Crystal record: Zn4TeSeS2 (P-42m)

This crystal was derived from ZnTe (F-43m) by replacing 25% of the Te by Se in an ordered pattern, then replacing 66.7% of the Te by S in an ordered pattern.

We optimised the atoms and lattice with plane-wave PBEsol in VASP, keeping the symmetry. We then ran the hybrid HSE06@PBE (GPAW) on the result. For comparison we relaxed it with the machine-learned potential MACE-MPA-0.

Computing times, on virtual CPUs of a shared server
Method | k-points | One run
PBEsol (VASP) | 5×5×5 | not given
SCAN (GPAW) | 5×5×5 | 2.8 min on 4 CPUs
HSE06@PBE (GPAW) | 3×3×3 | 2.4 min on 2 CPUs
MACE-MPA-0 | n/a | under 1 s on 1 CPU
One run is the wall time to compute the 8-atom cell from scratch, at fixed geometry with those k-points, plus any analysis of its bands, orbitals and charges, which differs between methods.

Spin-orbit coupling is left out of the properties listed below, though the crystal holds Te. The formation energy's elemental references include the S8 molecule.

The crystal is tetragonal (P-42m). Its primitive cell in POSCAR format:
Zn4TeSeS2
1.0
0 5.6057 0
0 0 5.6118
5.6118 0 0
Zn Se Te S
4 1 1 2
Direct
0.4776 0.5086 0.5086
0.4776 0.9914 0.9914
0.0224 0.5086 0.9914
0.0224 0.9914 0.5086
0.75 0.75 0.75
0.75 0.25 0.25
0.25 0.75 0.25
0.25 0.25 0.75

Zn has 2 S at 2.36, 1 Se at 2.45 and 1 Te at 2.56 Å.

Property | Method and value
Band gap (eV) | PBEsol gives 1.07, HSE06@PBE gives 2.10
Formation energy (eV/atom) | PBEsol gives −0.630, MACE-MPA-0 gives −0.660
Volume per atom (Å³) | PBEsol gives 22.07, MACE-MPA-0 gives 23.44
Bulk modulus (GPa) | PBEsol gives 66, MACE-MPA-0 gives 56
Harmonic-mean electron mass (m_e) | PBEsol gives 0.127
Harmonic-mean hole mass (m_e) | PBEsol gives 0.25

In PBEsol the gap is direct in this ordered cell; the valence edge is mainly Te p, Se p and S p; the conduction edge is mainly Zn s and S s.

At 0 K, PBEsol finds no imaginary vibration at the zone centre. Its PBEsol energy of mixing from Zn4Te3Se and Zn4SeS3 in the P-43m structure is +34 meV/atom.